Relaxed structures: Ba3HfTi2O9

A uniaxial stress strained Ba3HfTi2O9 along [001]. Positive strain is tensile. Indices refer to the conventional cell of the ordered crystal (Amm2). On the cubic axes of the simpler crystal in which Ti and Hf aren't told apart, [001] is of the type <110>. The atoms and the rest of the lattice relaxed, so that the only stress is the imposed one.

Ba3HfTi2O9 (Amm2), unstable to distortion according to a learned potential, relaxed in PBE (VASP):
{"group": "Amm2", "cell": {"a": 4.087, "b": 17.348, "c": 5.797}, "sites": [["Ba", "2a", 0, 0, 0.6648], ["Ba", "4d", 0, 0.171, 0.1725], ["Hf", "2b", 0.5, 0, 0.1718], ["O", "2a", 0, 0, 0.1512], ["O", "4d", 0, 0.1678, 0.659], ["O", "4e", 0.5, 0.0857, 0.4147], ["O", "4e", 0.5, 0.0858, 0.9005], ["O", "4e", 0.5, 0.2477, 0.9001], ["Ti", "4e", 0.5, 0.1663, 0.6791]]}

Ba3HfTi2O9 (Amm2), -1% uniaxial strain along [001], relaxed in PBE (VASP):
{"group": "Amm2", "cell": {"a": 4.1, "b": 17.343, "c": 5.739}, "sites": [["Ba", "2a", 0, 0, 0.6639], ["Ba", "4d", 0, 0.1708, 0.1701], ["Hf", "2b", 0.5, 0, 0.1696], ["O", "2a", 0, 0, 0.1542], ["O", "4d", 0, 0.1681, 0.6603], ["O", "4e", 0.5, 0.0859, 0.9012], ["O", "4e", 0.5, 0.086, 0.4158], ["O", "4e", 0.5, 0.2483, 0.9029], ["Ti", "4e", 0.5, 0.1668, 0.6756]]}

Ba3HfTi2O9 (Amm2), +1% uniaxial strain along [001], relaxed in PBE (VASP):
{"group": "Amm2", "cell": {"a": 4.074, "b": 17.363, "c": 5.855}, "sites": [["Ba", "2a", 0, 0, 0.6659], ["Ba", "4d", 0, 0.1713, 0.1751], ["Hf", "2b", 0.5, 0, 0.174], ["O", "2a", 0, 0, 0.148], ["O", "4d", 0, 0.1675, 0.6575], ["O", "4e", 0.5, 0.0854, 0.4136], ["O", "4e", 0.5, 0.0857, 0.9], ["O", "4e", 0.5, 0.247, 0.8973], ["Ti", "4e", 0.5, 0.1657, 0.6825]]}

Ba3HfTi2O9 (Amm2), +2% uniaxial strain along [001], relaxed in PBE (VASP):
{"group": "Amm2", "cell": {"a": 4.059, "b": 17.388, "c": 5.913}, "sites": [["Ba", "2a", 0, 0, 0.6674], ["Ba", "4d", 0, 0.1716, 0.1779], ["Hf", "2b", 0.5, 0, 0.1763], ["O", "2a", 0, 0, 0.1448], ["O", "4d", 0, 0.1671, 0.6558], ["O", "4e", 0.5, 0.0851, 0.4124], ["O", "4e", 0.5, 0.0855, 0.8995], ["O", "4e", 0.5, 0.2463, 0.8943], ["Ti", "4e", 0.5, 0.165, 0.6857]]}

Ba3HfTi2O9 (Amm2), +2% uniaxial strain along [001], other dimensions held, relaxed in PBE (VASP):
{"group": "Amm2", "cell": {"a": 4.087, "b": 17.348, "c": 5.913}, "sites": [["Ba", "2a", 0, 0, 0.6669], ["Ba", "4d", 0, 0.1716, 0.1778], ["Hf", "2b", 0.5, 0, 0.1757], ["O", "2a", 0, 0, 0.1472], ["O", "4d", 0, 0.1671, 0.6564], ["O", "4e", 0.5, 0.0853, 0.4123], ["O", "4e", 0.5, 0.0854, 0.8993], ["O", "4e", 0.5, 0.2464, 0.8939], ["Ti", "4e", 0.5, 0.165, 0.6852]]}
